Crystal record: In5Si (P2/m)

In5Si was derived from In5Ge (Cmmm) by replacing Ge by Si.

Method
The DFT code relaxed the cell in PBEsol, with the DFT code's soft PAW datasets, plane waves to 420 eV, Gaussian smearing of 0.1 eV. A copy was also relaxed with the hybrid HSE06, the machine-learned potential PET-OMat-S and r2SCAN.

Computing times, on virtual CPUs of a shared AMD EPYC server
Method | k-points | One run
PBEsol | 7×10×5 | 44 s on 1 CPU
r2SCAN | 7×10×5 | 43 s on 1 CPU
HISS | 6×8×4 | 53 s on 4 CPUs
HSE06 | 6×8×4 | 49 s on 4 CPUs
PET-OMat-S | n/a | under 1 s on 1 CPU
One run is the wall time to compute the 6-atom cell from scratch, at fixed geometry with those k-points, plus any analysis of its bands, orbitals and charges, which differs between methods.

The relaxed crystal lies within 0.1 Å of the higher symmetry Cmmm. In a test of crystals so near a higher symmetry, about one in twenty had stopped over 1 meV per atom short of its minimum. PBEsol: This metal's shear constants change too much with the k-mesh or smearing to give. HSE06 tends to make a metal's bands too wide and its moments too large, so a GGA is often nearer to measurement. The density of states is a broadened average over interpolated bands, and can be 20% or more from the value at the Fermi level itself.

Structure
The crystal is monoclinic (P2/m). Its primitive cell in extended XYZ format, in Å:
6
Lattice="-4.9345 -0.0052 0 0 0 -3.6756 2.4593 -7.9555 0" pbc="T T T"
Si -2.467 -0.003 -1.838
In 0 0 0
In -2.479 -2.205 0
In 0.004 -5.756 0
In -2.468 -5.025 -1.838
In -0.008 -2.935 -1.838

Properties
Method | Formation energy (eV/atom) | Volume per atom (Å³) | Density of states at E_F (states/eV per atom) | Highest phonon at Γ (cm⁻¹)
PBEsol | 0.146 | 24.06 | 0.43 | 196
HSE06 | 0.180 | 25.01 | 0.37 | 206
PET-OMat-S | 0.134 | 26.02 | n/a | 218
r2SCAN | 0.187 | 24.96 | 0.42 | 186

It has no band gap in PBEsol, and the states at the Fermi level are mainly In p and In s. It has none in HISS or HSE06 either.

Stability
At 0 K, PBEsol finds it unstable against strain. In PBEsol it is unstable against its elements.